Relaxed structures: MoTe4Br

A uniaxial stress strained a sheet of MoTe4Br in its plane, at right angles to a shortest lattice vector. Positive strain is tensile. The atoms and the rest of the lattice relaxed, so that the only stress is the imposed one.

A sheet of MoTe4Br, relaxed in r2SCAN:
12
Lattice="0 6.8761 0 -8.1025 -3.438 0 0 0 17.5117" pbc="T T F"
Te -0.279 0 6.462
Te -7.242 0 6.853
Br -3.972 0 7.308
Te -1.742 3.438 7.487
Te -5.967 3.438 7.903
Mo 0 1.496 8.756
Mo 0 5.38 8.756
Te -2.135 0 9.608
Te -6.361 0 10.025
Br -4.131 3.438 10.203
Te -0.861 3.438 10.659
Te -7.824 3.438 11.049

A sheet of MoTe4Br, -1% uniaxial strain in its plane, at right angles to a shortest lattice vector, relaxed in PBEsol:
12
Lattice="0 6.7696 0 -7.7748 -3.3848 0 0 0 17.5117" pbc="T T F"
Te -0.28 0 6.479
Te -6.89 0 6.87
Br -3.804 0 7.165
Te -1.737 3.385 7.497
Te -5.652 3.385 7.923
Mo 0 1.483 8.756
Mo 0 5.286 8.756
Te -2.123 0 9.588
Te -6.038 0 10.014
Br -3.971 3.385 10.347
Te -0.885 3.385 10.642
Te -7.494 3.385 11.033

A sheet of MoTe4Br, -1% uniaxial strain in its plane, at right angles to a shortest lattice vector, relaxed in r2SCAN:
12
Lattice="0 6.8773 0 -8.0216 -3.4386 0 0 0 17.5117" pbc="T T F"
Te -0.241 0 6.458
Te -7.133 0 6.866
Br -3.923 0 7.214
Te -1.726 3.439 7.46
Te -5.877 3.439 7.934
Mo 0 1.497 8.756
Mo 0 5.38 8.756
Te -2.144 0 9.578
Te -6.296 0 10.052
Br -4.099 3.439 10.298
Te -0.889 3.439 10.645
Te -7.78 3.439 11.053

A sheet of MoTe4Br, +1% uniaxial strain in its plane, at right angles to a shortest lattice vector, relaxed in PBEsol:
12
Lattice="0 6.7677 0 -7.9318 -3.3838 0 0 0 17.5117" pbc="T T F"
Te -0.454 0 6.508
Te -7.198 0 6.796
Br -3.926 0 7.475
Te -1.82 3.384 7.65
Te -5.875 3.384 7.776
Mo 0 1.483 8.756
Mo 0 5.285 8.756
Te -2.057 0 9.736
Te -6.112 0 9.862
Br -4.006 3.384 10.036
Te -0.734 3.384 10.716
Te -7.478 3.384 11.004

A sheet of MoTe4Br, +1% uniaxial strain in its plane, at right angles to a shortest lattice vector, relaxed in r2SCAN:
12
Lattice="0 6.8753 0 -8.1836 -3.4376 0 0 0 17.5117" pbc="T T F"
Te -0.362 0 6.475
Te -7.401 0 6.814
Br -4.024 0 7.456
Te -1.789 3.438 7.564
Te -6.078 3.438 7.833
Mo 0 1.496 8.756
Mo 0 5.379 8.756
Te -2.105 0 9.678
Te -6.395 0 9.948
Br -4.159 3.438 10.055
Te -0.783 3.438 10.698
Te -7.822 3.438 11.037

A sheet of MoTe4Br, +2% uniaxial strain in its plane, at right angles to a shortest lattice vector, relaxed in PBEsol:
12
Lattice="0 6.7655 0 -8.0104 -3.3828 0 0 0 17.5117" pbc="T T F"
Te -0.474 0 6.512
Te -7.296 0 6.786
Br -3.967 0 7.541
Te -1.831 3.383 7.669
Te -5.96 3.383 7.759
Mo 0 1.482 8.756
Mo 0 5.283 8.756
Te -6.179 0 9.843
Te -2.051 0 9.752
Br -4.044 3.383 9.971
Te -0.715 3.383 10.726
Te -7.536 3.383 11

A sheet of MoTe4Br, +2% uniaxial strain in its plane, at right angles to a shortest lattice vector, relaxed in r2SCAN:
12
Lattice="0 6.8739 0 -8.2647 -3.437 0 0 0 17.5117" pbc="T T F"
Te -0.398 0 6.482
Te -7.517 0 6.797
Br -4.065 0 7.537
Te -1.81 3.437 7.598
Te -6.171 3.437 7.803
Mo 0 1.496 8.756
Mo 0 5.378 8.756
Te -2.093 0 9.709
Te -6.454 0 9.914
Br -4.2 3.437 9.975
Te -0.747 3.437 10.715
Te -7.866 3.437 11.03

A sheet of MoTe4Br, +2% uniaxial strain in its plane, at right angles to a shortest lattice vector, other dimensions held, relaxed in PBEsol:
12
Lattice="0 6.7673 0 -8.0104 -3.3837 0 0 0 17.5117" pbc="T T F"
Te -0.473 0 6.512
Te -7.295 0 6.786
Br -3.967 0 7.54
Te -1.831 3.384 7.668
Te -5.959 3.384 7.76
Mo 0 1.483 8.756
Mo 0 5.285 8.756
Te -6.18 0 9.844
Te -2.051 0 9.751
Br -4.043 3.384 9.972
Te -0.716 3.384 10.725
Te -7.537 3.384 11

A sheet of MoTe4Br, +2% uniaxial strain in its plane, at right angles to a shortest lattice vector, other dimensions held, relaxed in r2SCAN:
12
Lattice="0 6.8729 0 -8.2647 -3.4365 0 0 0 17.5117" pbc="T T F"
Te -0.401 0 6.482
Te -7.52 0 6.796
Br -4.065 0 7.539
Te -1.811 3.436 7.6
Te -6.172 3.436 7.801
Mo 0 1.496 8.756
Mo 0 5.377 8.756
Te -2.092 0 9.711
Te -6.453 0 9.912
Br -4.199 3.436 9.973
Te -0.745 3.436 10.716
Te -7.864 3.436 11.03
